Ta6WMo5 (Immm)

The starting structure is a calculated one from the Alexandria database (agm006110771).

The DFT code relaxed the cell in r2SCAN, with the DFT code's soft PAW datasets, plane waves to 500 eV, Gaussian smearing of 0.1 eV. A copy was also relaxed with the hybrid HSE06 and PBEsol.

Computing times, on virtual CPUs of a shared AMD EPYC server
Method | k-points | One run
r2SCAN | 8×8×8 | 2.6 min on 1 CPU
PBEsol | 8×8×8 | 2.2 min on 1 CPU
r2SCAN+rVV10 | 8×8×8 | 47 s on 2 CPUs
HSE06 | 8×8×8 | 75 s on 16 CPUs
HSEsol | 8×8×8 | 64 s on 16 CPUs
One run is the wall time to compute the 12-atom cell from scratch, at fixed geometry with those k-points, plus any analysis of its bands, orbitals and charges, which differs between methods.

HSE06 tends to make a metal's bands too wide and its moments too large, so a GGA is often nearer to measurement. The density of states is a broadened average over interpolated bands, and can be 20% or more from the value at the Fermi level itself.

Property | Method and value
Formation energy (eV/atom) | r2SCAN gives −0.179, HSE06 gives −0.186, PBEsol gives −0.175
Volume per atom (Å³) | r2SCAN gives 16.66, HSE06 gives 16.55, PBEsol gives 16.35
Bulk modulus (GPa) | r2SCAN gives 243, PBEsol gives 250
Density of states within 0.4 eV of E_F (states/eV per atom) | r2SCAN gives 0.75, HSE06 gives 0.65, PBEsol gives 0.73
Shear modulus (GPa) | r2SCAN gives 75, PBEsol gives 86
Debye temperature from elasticity (K) | r2SCAN gives 297, PBEsol gives 319

It has no band gap in r2SCAN, and the states at the Fermi level are mainly Mo d and Ta d. It has none in HSE06 or HSEsol either.

At 0 K, PBEsol finds no imaginary vibration at the zone centre.

The crystal is orthorhombic (Immm). Its primitive cell in POSCAR format:
Ta6WMo5
1.0
-4.5477 0 0
0 6.4334 0
2.2738 -3.2167 -6.8339
Mo Ta W
5 6 1
Direct
0.5 0.5 0
0.834 0.834 0.668
0.166 0.166 0.332
0.1669 0.6669 0.3337
0.8331 0.3331 0.6663
0 0.2509 0
0 0.7491 0
0.667 0.9166 0.334
0.333 0.0834 0.666
0.667 0.4174 0.334
0.333 0.5826 0.666
0.5 0 0